Crystal record: Na4Be4AsP3 (I4mm)

This crystal was built from NaBeP (P4/nmm) by replacing 25% of the P by As in an ordered pattern.

We optimised the atoms and lattice with plane-wave r2SCAN in our DFT code, keeping the symmetry. We then ran the hybrid HSE06 (VASP) on the result. For comparison we relaxed it with PBEsol (our DFT code).

Computing times, on virtual CPUs of a shared AMD EPYC server
Method | k-points | One run
r2SCAN (our DFT code) | 5×5×5 | 36 s on 1 CPU
PBEsol (our DFT code) | 5×5×5 | 24 s on 1 CPU
r2SCAN+D3(BJ)-ATM (our DFT code) | 5×5×5 | 23 s on 1 CPU
r2SCAN-L (VASP) | 5×5×5 | not given
HSE06 (VASP) | 3×3×3 | not given
One run is the wall time to compute the 12-atom cell from scratch, at fixed geometry with those k-points, plus any analysis of its bands, orbitals and charges, which differs between methods.

The formation energy's elemental references include orthorhombic P.

{"space_group": "I4mm (No. 107)", "abc_angstrom": [5.363, 5.363, 13.43], "angles": [90, 90, 90], "sites": [["Be", "8c", 0.2549, 0.2549, 0.2514], ["Na", "2a", 0, 0, 0.9248], ["Na", "2a", 0, 0, 0.4247], ["Na", "4b", 0, 0.5, 0.0733], ["As", "2a", 0, 0, 0.1518], ["P", "2a", 0, 0, 0.6579], ["P", "4b", 0, 0.5, 0.3443]]}

Property | Method and value
Band gap (eV) | r2SCAN gives 1.91, HSE06 gives 2.18, PBEsol gives 1.42
Formation energy (eV/atom) | r2SCAN gives −0.549, PBEsol gives −0.440
Volume per atom (Å³) | r2SCAN gives 16.09, PBEsol gives 15.92
Mean static permittivity | r2SCAN gives 12.1, PBEsol gives 12.9
Bulk modulus (GPa) | PBEsol gives 51

In r2SCAN the gap is indirect; the valence edge is mainly P p and As p; the conduction edge is mainly Be p and Na p.

At 0 K, r2SCAN finds no imaginary vibration at the zone centre.